Relaxed structures: ZrTiSiGe

In ZrTiSiGe, every Zr atom was replaced by Nb, Hf or Ta. Each began in the structure of ZrTiSiGe, and the atoms and the lattice relaxed within its symmetry.

NbTiSiGe (Pm), held on the lattice of ZrTiSiGe, relaxed in LDA (GPAW):
{"group": "Pm", "cell": {"a": 5.151, "b": 3.713, "c": 6.743, "beta": 90.91}, "sites": [["Ge", "1a", 0.5446, 0, 0.2935], ["Ge", "1b", 0.0494, 0.5, 0.6979], ["Nb", "1a", 0.8322, 0, 0.9336], ["Nb", "1b", 0.5635, 0.5, 0.5755], ["Si", "1a", 0.3521, 0, 0.8026], ["Si", "1b", 0.8558, 0.5, 0.2051], ["Ti", "1a", 0.0704, 0, 0.4212], ["Ti", "1b", 0.326, 0.5, 0.0706]]}
